Computed properties of Sr3Pd2Al9 (Immm)

The starting structure is a calculated one from the Alexandria database (agm003359459).

Method
The geometry is from r2SCAN (our DFT code, 500 eV cutoff) under symmetry constraints. Values from PBEsol (our DFT code), the machine-learned potential PET-OMAD-S and the hybrid HSE06 (our DFT code) follow a separate relaxation.

Computing times, on virtual CPUs of a shared AMD EPYC server
Method | k-points | One run
r2SCAN (our DFT code) | 8×8×8 | 2.7 min on 1 CPU
r2SCAN (VASP) | 8×8×8 | not given
PBEsol (our DFT code) | 8×8×8 | 1.7 min on 1 CPU
OFR2 (VASP) | 8×8×8 | not given
r2SCAN+D3(BJ)-ATM+SOC (our DFT code) | 8×8×8 | 1.9 min on 4 CPUs
HSE06 (our DFT code) | 8×8×8 | 73 s on 16 CPUs
HISS (our DFT code) | 8×8×8 | 58 s on 16 CPUs
PET-OMAD-S | n/a | under 1 s on 1 CPU
One run is the wall time to compute the 14-atom cell from scratch, at fixed geometry with those k-points, plus any analysis of its bands, orbitals and charges, which differs between methods.

HSE06 tends to make a metal's bands too wide and its moments too large, so a GGA is often nearer to measurement. The density of states is a broadened average over interpolated bands, and can be 20% or more from the value at the Fermi level itself.

Structure
data_Sr3Pd2Al9
_symmetry_space_group_name_H-M 'Immm'
_symmetry_Int_Tables_number 71
_cell_length_a 4.453
_cell_length_b 10.321
_cell_length_c 12.852
_cell_angle_alpha 90
_cell_angle_beta 90
_cell_angle_gamma 90
loop_
_atom_site_label
_atom_site_fract_x
_atom_site_fract_y
_atom_site_fract_z
Al1 0 0.5 0
Al2 0 0.283 0.1174
Al3 0 0.3507 0.3305
Sr1 0 0 0
Sr2 0 0 0.3084
Pd1 0 0.2185 0.5

Properties
Property | Method and value
Formation energy (eV/atom) | r2SCAN gives −0.442, PBEsol gives −0.422, PET-OMAD-S gives −0.417, HSE06 gives −0.471
Bulk modulus (GPa) | PBEsol gives 57, PET-OMAD-S gives 58
Density of states within 0.4 eV of E_F (states/eV per atom) | r2SCAN gives 0.37, PBEsol gives 0.41, HSE06 gives 0.32
Shear modulus (GPa) | PBEsol gives 46, PET-OMAD-S gives 41

Stability
At 0 K, PBEsol finds no imaginary vibration at the zone centre, though PET-OMAD-S finds it unstable, with imaginary vibration in a supercell of 28 atoms (down to 40i cm⁻¹).